Relaxed structures: Pb2HfTiO6

In Pb2HfTiO6, one Pb atom in 8 was replaced by Cu, In or Sb. All runs used one cell of 40 atoms, in which the atoms and the lattice relaxed.

Pb2HfTiO6 (I4mm), relaxed in r2SCAN:
{"group": "I4mm", "cell": {"a": 5.672, "c": 8.318}, "sites": [["Hf", "2a", 0, 0, 0.7297], ["O", "2a", 0, 0, 0.4471], ["O", "2a", 0, 0, 0.9628], ["O", "8c", 0.2437, 0.2437, 0.1942], ["Pb", "4b", 0, 0.5, 0.0057], ["Ti", "2a", 0, 0, 0.2282]]}

Cu substituting for Pb in Pb2HfTiO6 (I4mm), 1 in 8, spin-polarized, relaxed in r2SCAN:
40
Lattice="5.6911 -5.7439 -0.0246 5.6911 5.7439 0.0246 -5.6911 0.0375 8.1672" pbc="T T T"
Pb 2.861 -0.24 0.084
Pb 8.527 -0.24 0.084
Pb 5.694 2.536 0.083
O 0.003 0.127 0.283
O 2.835 -2.767 0.402
O 5.694 0.126 0.359
O 2.862 2.976 0.426
Ti 2.786 -2.906 2.277
Hf 0.003 -0.011 2.283
Hf 5.694 0.032 2.346
Ti 2.911 2.838 2.301
O 1.57 -1.31 2.366
O 4.241 1.547 2.439
O 7.147 1.547 2.439
O 4.127 4.434 2.39
O 4.304 -4.129 2.499
O 4.286 -1.453 2.543
O 7.102 -1.453 2.543
O 1.393 1.615 2.523
Cu 5.694 -2.803 2.784
Pb 2.796 -0.281 4.23
Pb 2.901 5.463 4.255
O 2.686 -2.683 4.369
Pb 5.694 2.661 4.391
O 3.011 3.061 4.394
O 0.003 -0.122 4.483
O 5.694 0.207 4.517
Hf 2.904 -2.912 6.33
Ti 0.003 -0.017 6.298
Ti 5.694 -0.057 6.381
Hf 2.793 2.832 6.355
O 1.35 -4.212 6.497
O 4.249 -1.274 6.513
O -1.361 1.436 6.549
O 1.367 1.436 6.549
O 4.347 1.532 6.521
O 1.448 4.47 6.537
O -1.411 -1.328 6.587
O 1.416 -1.328 6.587
Pb 0.003 -3.011 8.046

Cu substituting for Pb in Pb2HfTiO6 (I4mm), 1 in 8, spin-polarized, relaxed in PBE:
40
Lattice="5.7093 -5.7437 -0.0281 5.7093 5.7437 0.0281 -5.7093 0.0414 8.4233" pbc="T T T"
O 0.003 0.105 0.359
O 5.712 0.139 0.401
O 2.826 -2.847 0.461
O 2.889 2.897 0.489
Ti 2.79 -2.893 2.293
Hf 0.003 0.006 2.324
Ti 2.925 2.851 2.321
Hf 5.712 0.048 2.363
O 1.545 -1.352 2.491
O 4.17 4.391 2.519
O 4.304 -4.153 2.611
O 4.287 -1.456 2.619
O 7.137 -1.456 2.619
O 4.25 1.531 2.577
O 7.174 1.531 2.577
O 1.411 1.59 2.639
Cu 5.712 -2.811 2.862
Pb 2.827 -0.243 4.297
Pb 2.888 5.501 4.325
Pb 5.712 2.771 4.387
O 2.691 -2.691 4.549
O 3.024 3.053 4.577
O 0.003 -0.156 4.674
O 5.712 0.16 4.686
Hf 2.894 -2.875 6.487
Ti 0.003 -0.01 6.475
Ti 5.712 -0.022 6.502
Hf 2.821 2.869 6.515
O 1.379 -4.259 6.755
O -1.407 -1.346 6.838
O 1.412 -1.346 6.838
O 4.282 -1.3 6.756
O -1.381 1.425 6.761
O 1.386 1.425 6.761
O 4.336 1.484 6.783
O 1.433 4.444 6.784
Pb 0.003 -2.977 8.292
Pb -2.872 -0.076 8.412
Pb 2.877 -0.076 8.412
Pb 0.003 2.658 8.424

In substituting for Pb in Pb2HfTiO6 (I4mm), 1 in 8, spin-polarized, relaxed in r2SCAN:
{"group": "Fmm2", "cell": {"a": 11.314, "b": 11.335, "c": 16.691}, "sites": [["Hf", "8c", 0, 0.2487, 0.6148], ["Hf", "8d", 0.2485, 0, 0.866], ["In", "4a", 0, 0, 0.0207], ["O", "8c", 0, 0.243, 0.4732], ["O", "8c", 0, 0.2486, 0.2306], ["O", "8d", 0.2425, 0, 0.4815], ["O", "8d", 0.249, 0, 0.2227], ["O", "16e", 0.122, 0.1273, 0.3466], ["O", "16e", 0.1227, 0.1297, 0.8465], ["O", "16e", 0.1247, 0.1191, 0.0935], ["O", "16e", 0.1304, 0.1237, 0.5986], ["Pb", "4a", 0, 0, 0.2536], ["Pb", "4a", 0, 0, 0.4986], ["Pb", "4a", 0, 0, 0.7549], ["Pb", "8b", 0.25, 0.25, 0.0014], ["Pb", "8b", 0.25, 0.25, 0.2532], ["Ti", "8c", 0, 0.2493, 0.3647], ["Ti", "8d", 0.2479, 0, 0.614]]}

In substituting for Pb in Pb2HfTiO6 (I4mm), 1 in 8, spin-polarized, relaxed in PBE:
{"group": "Fmm2", "cell": {"a": 11.351, "b": 11.369, "c": 17.249}, "sites": [["Hf", "8c", 0, 0.249, 0.6166], ["Hf", "8d", 0.2487, 0, 0.868], ["In", "4a", 0, 0, 0.0205], ["O", "8c", 0, 0.2444, 0.4706], ["O", "8c", 0, 0.249, 0.2284], ["O", "8d", 0.2441, 0, 0.4796], ["O", "8d", 0.2495, 0, 0.2198], ["O", "16e", 0.1222, 0.1274, 0.3459], ["O", "16e", 0.1225, 0.1293, 0.846], ["O", "16e", 0.1255, 0.1198, 0.0934], ["O", "16e", 0.1296, 0.1232, 0.5971], ["Pb", "4a", 0, 0, 0.2555], ["Pb", "4a", 0, 0, 0.5019], ["Pb", "4a", 0, 0, 0.7566], ["Pb", "8b", 0.25, 0.25, 0.0035], ["Pb", "8b", 0.25, 0.25, 0.2552], ["Ti", "8c", 0, 0.2494, 0.3664], ["Ti", "8d", 0.2481, 0, 0.6155]]}

Sb substituting for Pb in Pb2HfTiO6 (I4mm), 1 in 8, spin-polarized, relaxed in r2SCAN:
40
Lattice="5.6943 -5.7012 0.0022 5.7243 5.7312 -0.0321 -5.7316 -0.0406 8.2608" pbc="T T T"
O -0.037 -0.086 0.305
O 5.704 -0.135 0.281
O 2.834 -2.898 0.382
O 2.762 2.855 0.394
Ti 2.823 -2.857 2.237
Hf 5.706 0.079 2.237
Ti 2.906 2.891 2.24
Hf -0.006 -0.089 2.261
O 4.1 1.334 2.351
O 7.201 1.39 2.431
O 4.175 4.279 2.418
O 1.437 -1.474 2.503
O 4.411 -1.613 2.59
O 7.03 -1.562 2.631
O 1.278 1.556 2.57
O 4.326 -4.209 2.652
Sb 5.718 -2.848 3.658
Pb 2.869 -5.513 4.188
Pb 2.962 0.234 4.198
Pb 0.213 -2.707 4.297
O 2.92 2.685 4.378
O 2.692 -2.992 4.452
O -0.059 -0.127 4.549
O 5.611 0.111 4.512
Ti 5.702 0.042 6.337
Hf 2.834 2.874 6.333
Hf 2.864 -2.844 6.425
Ti -0.003 0.016 6.38
O 1.275 -1.521 6.55
O 1.388 -4.402 6.627
O -1.467 -1.42 6.62
O 4.255 -1.383 6.614
O 1.415 1.298 6.607
O 4.271 1.362 6.625
O 1.333 4.264 6.583
O -1.43 1.332 6.654
Pb -0.005 -2.718 8.218
Pb -2.817 0.033 8.21
Pb 2.92 0.118 8.217
Pb 0.053 3.023 8.174

Sb substituting for Pb in Pb2HfTiO6 (I4mm), 1 in 8, spin-polarized, relaxed in PBE:
40
Lattice="5.7245 -5.7298 0.0026 5.7326 5.7379 -0.0275 -5.7468 -0.026 8.4577" pbc="T T T"
O -0.037 -0.065 0.341
O 5.702 -0.104 0.325
O 2.886 -2.862 0.448
O 2.814 2.884 0.436
Ti 2.831 -2.86 2.27
Hf -0.01 -0.093 2.284
Hf 5.719 0.063 2.268
Ti 2.904 2.886 2.265
O 4.154 1.373 2.469
O 7.238 1.405 2.488
O 4.194 4.292 2.532
O 1.48 -1.471 2.561
O 1.309 1.544 2.646
O 4.354 -4.215 2.706
O 4.392 -1.595 2.691
O 7.058 -1.567 2.694
Sb 5.744 -2.87 3.754
Pb 2.878 -5.584 4.254
Pb 0.154 -2.783 4.331
Pb 2.921 0.202 4.259
O 2.906 2.718 4.523
O 2.698 -2.998 4.575
O -0.02 -0.104 4.679
O 5.686 0.119 4.655
Hf 2.861 -2.876 6.536
Ti -0.01 -0.008 6.503
Ti 5.716 0.018 6.476
Hf 2.838 2.861 6.472
O 1.376 -4.367 6.831
O 1.348 -1.456 6.77
O -1.434 -1.43 6.778
O 4.296 -1.405 6.765
O -1.433 1.351 6.807
O 1.393 1.351 6.806
O 4.288 1.369 6.8
O 1.372 4.314 6.76
Pb 0.014 2.947 8.312
Pb -0.011 -2.793 8.381
Pb -2.846 0.001 8.371
Pb 2.894 0.03 8.363
